Relaxed structures: CuBSe2

In CuBSe2, one Cu atom in 10 was replaced by Te or Pt. All runs used one cell of 40 atoms, in which the atoms and the lattice relaxed.

CuBSe2 (I-42d), relaxed in r2SCAN0:
{"group": "I-42d", "cell": {"a": 5.308, "c": 9.544}, "sites": [["B", "4b", 0, 0, 0.5], ["Cu", "4a", 0, 0, 0], ["Se", "8d", 0.1993, 0.25, 0.625]]}

Te substituting for Cu in CuBSe2 (I-42d), 1 in 10, spin-polarized, relaxed in r2SCAN:
40
Lattice="8.1271 2.7871 -4.8481 2.6862 -8.0927 -4.734 -8.0703 -2.7153 -4.7104" pbc="T T T"
Cu 2.727 -5.349 -11.948
B -0.104 -8.065 -11.821
Se 4.032 -6.96 -10.76
Se 1.372 -3.726 -10.759
Se -1.4 -6.925 -10.668
Cu 5.326 -5.305 -9.57
B 2.761 -2.628 -9.646
B -2.703 -8.055 -9.499
B 2.632 -8.068 -9.544
Cu -0.018 -5.272 -9.499
Se 1.836 -0.967 -8.671
Se -3.867 -6.737 -8.362
Se 1.594 -6.7 -8.369
Se -1.535 -9.324 -8.286
Se -1.682 -4.032 -8.302
Se 3.748 -3.981 -8.318
Se 9.053 -4.043 -8.272
B 2.782 -5.534 -7.155
B -2.727 -5.44 -7.209
Cu 5.398 -2.608 -7.21
B 2.824 0.21 -7.248
Cu 0.106 -8.058 -7.076
Te 0.966 -2.716 -6.88
Se 4.101 -0.94 -6.054
Se -1.41 -6.558 -5.961
Se 4.165 -6.571 -6.01
Se -3.993 -4.375 -5.962
Se -1.433 -1.036 -5.977
Se 6.781 1.155 -5.983
Se 1.632 -4.827 -5.523
Cu 2.639 -2.403 -4.886
Cu 2.554 -7.955 -4.777
Cu -2.717 -2.673 -4.788
B 5.395 0.075 -4.805
B -0.137 -5.551 -4.685
Se -1.134 -4.053 -3.585
Se 4.254 1.412 -3.647
Se 1.019 -1.286 -3.524
Cu 2.818 -0.062 -2.461
B -0.022 -2.704 -2.378

Te substituting for Cu in CuBSe2 (I-42d), 1 in 10, spin-polarized, relaxed in PBEsol:
40
Lattice="8.041 2.7557 -4.8305 2.6626 -7.996 -4.7055 -7.9876 -2.6734 -4.6914" pbc="T T T"
Cu 2.696 -5.285 -11.904
B -0.115 -7.959 -11.762
Se 3.991 -6.864 -10.709
Se 1.354 -3.687 -10.716
Se -1.386 -6.815 -10.607
B 2.719 -2.586 -9.598
B -2.675 -7.955 -9.451
B 2.61 -7.973 -9.51
Cu 5.267 -5.229 -9.524
Cu -0.017 -5.19 -9.449
Se 1.803 -0.928 -8.651
Se -3.838 -6.647 -8.318
Se 1.57 -6.614 -8.339
Se 3.71 -3.92 -8.275
Se -1.501 -9.203 -8.241
Se -1.647 -3.953 -8.245
Se 8.956 -3.986 -8.228
B -2.688 -5.371 -7.168
Cu 5.343 -2.574 -7.173
B 2.792 0.211 -7.217
B 2.762 -5.457 -7.13
Cu 0.12 -7.952 -7.038
Te 0.969 -2.685 -6.858
Se 4.132 -6.509 -5.984
Se -1.413 -1.039 -5.98
Se 4.055 -0.94 -6.019
Se 6.712 1.156 -5.96
Se -1.392 -6.486 -5.932
Se -3.947 -4.31 -5.927
Se 1.646 -4.779 -5.473
Cu 2.619 -2.41 -4.855
Cu 2.52 -7.833 -4.76
Cu -2.691 -2.626 -4.772
B 5.341 0.083 -4.783
B -0.142 -5.469 -4.657
Se -1.143 -3.995 -3.564
Se 4.189 1.402 -3.637
Se 1.017 -1.275 -3.522
Cu 2.791 -0.079 -2.457
B -0.021 -2.672 -2.368

Te substituting for Cu in CuBSe2 (I-42d), 1 in 10, spin-polarized, relaxed in r2SCAN0:
40
Lattice="8.168 2.8073 -4.7804 2.6909 -8.1277 -4.6693 -8.1083 -2.7375 -4.6418" pbc="T T T"
Cu 2.742 -5.372 -11.778
B -0.101 -8.109 -11.665
Se 4.049 -7.021 -10.608
Se 1.379 -3.72 -10.609
Se -1.407 -6.997 -10.52
B 2.77 -2.644 -9.508
B -2.726 -8.1 -9.371
B 2.647 -8.106 -9.411
Cu -0.025 -5.296 -9.366
Cu 5.35 -5.327 -9.436
Se 1.86 -0.987 -8.553
Se 1.618 -6.733 -8.257
Se -1.585 -9.374 -8.17
Se -3.864 -6.777 -8.245
Se -1.712 -4.06 -8.178
Se 3.733 -3.999 -8.195
Se 9.073 -4.05 -8.163
B -2.744 -5.474 -7.105
B 2.776 -5.546 -7.056
Cu 5.43 -2.621 -7.108
B 2.835 0.203 -7.146
Cu 0.098 -8.106 -6.984
Te 0.96 -2.708 -6.779
Se 4.122 -0.925 -5.974
Se -1.419 -6.568 -5.881
Se 4.166 -6.566 -5.93
Se -4.018 -4.43 -5.872
Se -1.423 -1.025 -5.896
Se 6.811 1.133 -5.897
Se 1.612 -4.829 -5.461
Cu 2.68 -2.38 -4.765
Cu 2.548 -7.999 -4.716
Cu -2.732 -2.689 -4.726
B 5.423 0.075 -4.737
B -0.136 -5.572 -4.628
Se 4.306 1.419 -3.596
Se -1.113 -4.074 -3.539
Se 0.996 -1.285 -3.457
Cu 2.836 -0.054 -2.42
B -0.027 -2.72 -2.346

Te substituting for Cu in CuBSe2 (I-42d), 1 in 10, spin-polarized, relaxed in HSE06:
40
Lattice="8.1838 2.8134 -4.7994 2.6971 -8.1447 -4.6857 -8.124 -2.7416 -4.6591" pbc="T T T"
Cu 2.749 -5.383 -11.827
B -0.1 -8.125 -11.709
Se 1.381 -3.725 -10.65
Se -1.407 -7.015 -10.556
Se 4.058 -7.037 -10.647
Cu 5.357 -5.333 -9.47
B 2.771 -2.648 -9.54
B -2.732 -8.118 -9.405
B 2.656 -8.124 -9.449
Cu -0.026 -5.301 -9.398
Se 1.864 -0.985 -8.585
Se -3.87 -6.787 -8.279
Se 1.624 -6.748 -8.291
Se -1.59 -9.392 -8.199
Se -1.713 -4.057 -8.2
Se 9.086 -4.054 -8.195
Se 3.732 -4.005 -8.222
B 2.84 0.202 -7.172
B 2.78 -5.558 -7.083
B -2.747 -5.484 -7.13
Cu 5.443 -2.629 -7.132
Cu 0.101 -8.121 -7.009
Te 0.968 -2.717 -6.807
Se 4.176 -6.581 -5.952
Se 4.132 -0.924 -5.995
Se -1.422 -6.578 -5.903
Se -4.025 -4.443 -5.89
Se -1.419 -1.028 -5.926
Se 6.826 1.134 -5.922
Se 1.623 -4.846 -5.475
Cu 2.682 -2.39 -4.792
B 5.435 0.077 -4.755
Cu 2.55 -8.009 -4.737
Cu -2.737 -2.689 -4.745
B -0.138 -5.579 -4.646
Se -1.116 -4.081 -3.551
Se 4.316 1.423 -3.611
Se 0.996 -1.288 -3.473
B -0.027 -2.726 -2.356
Cu 2.844 -0.057 -2.427

Pt substituting for Cu in CuBSe2 (I-42d), 1 in 10, spin-polarized, relaxed in r2SCAN:
{"group": "I-4", "cell": {"a": 11.899, "c": 9.607}, "sites": [["B", "2b", 0, 0, 0.5], ["B", "2d", 0, 0.5, 0.75], ["B", "8g", 0.1003, 0.7994, 0.2482], ["B", "8g", 0.1015, 0.3044, 0.0001], ["Cu", "2c", 0, 0.5, 0.25], ["Cu", "8g", 0.0994, 0.8011, 0.752], ["Cu", "8g", 0.1016, 0.298, 0.4992], ["Pt", "2a", 0, 0, 0], ["Se", "8g", 0.0307, 0.14, 0.3735], ["Se", "8g", 0.0409, 0.6679, 0.1238], ["Se", "8g", 0.0563, 0.6328, 0.6255], ["Se", "8g", 0.0707, 0.1655, 0.876], ["Se", "8g", 0.23, 0.7401, 0.3742]]}

Pt substituting for Cu in CuBSe2 (I-42d), 1 in 10, spin-polarized, relaxed in PBEsol:
{"group": "I-4", "cell": {"a": 11.784, "c": 9.584}, "sites": [["B", "2b", 0, 0, 0.5], ["B", "2d", 0, 0.5, 0.75], ["B", "8g", 0.1002, 0.7996, 0.2481], ["B", "8g", 0.1013, 0.3045, 0.9998], ["Cu", "2c", 0, 0.5, 0.25], ["Cu", "8g", 0.0999, 0.8013, 0.7521], ["Cu", "8g", 0.1017, 0.298, 0.4991], ["Pt", "2a", 0, 0, 0], ["Se", "8g", 0.0313, 0.1404, 0.3737], ["Se", "8g", 0.0412, 0.6674, 0.1237], ["Se", "8g", 0.0558, 0.6336, 0.6257], ["Se", "8g", 0.0698, 0.1652, 0.8755], ["Se", "8g", 0.2306, 0.7403, 0.3744]]}

Pt substituting for Cu in CuBSe2 (I-42d), 1 in 10, spin-polarized, relaxed in r2SCAN0:
{"group": "I-4", "cell": {"a": 11.949, "c": 9.473}, "sites": [["B", "2b", 0, 0, 0.5], ["B", "2d", 0, 0.5, 0.75], ["B", "8g", 0.1001, 0.7995, 0.248], ["B", "8g", 0.1017, 0.3042, 0.0008], ["Cu", "2c", 0, 0.5, 0.25], ["Cu", "8g", 0.0994, 0.8009, 0.7518], ["Cu", "8g", 0.1013, 0.2981, 0.4993], ["Pt", "2a", 0, 0, 0], ["Se", "8g", 0.0291, 0.1391, 0.3733], ["Se", "8g", 0.0398, 0.6698, 0.124], ["Se", "8g", 0.0576, 0.6308, 0.6254], ["Se", "8g", 0.0724, 0.1657, 0.8769], ["Se", "8g", 0.2281, 0.7396, 0.3739]]}

Pt substituting for Cu in CuBSe2 (I-42d), 1 in 10, spin-polarized, relaxed in HSE06:
{"group": "I-4", "cell": {"a": 11.982, "c": 9.51}, "sites": [["B", "2b", 0, 0, 0.5], ["B", "2d", 0, 0.5, 0.75], ["B", "8g", 0.1, 0.7995, 0.2479], ["B", "8g", 0.1017, 0.3042, 0.0008], ["Cu", "2c", 0, 0.5, 0.25], ["Cu", "8g", 0.0994, 0.8011, 0.752], ["Cu", "8g", 0.1012, 0.2982, 0.4994], ["Pt", "2a", 0, 0, 0], ["Se", "8g", 0.0289, 0.139, 0.3734], ["Se", "8g", 0.0397, 0.67, 0.1239], ["Se", "8g", 0.0578, 0.6305, 0.6255], ["Se", "8g", 0.0726, 0.1656, 0.877], ["Se", "8g", 0.2279, 0.7395, 0.3738]]}
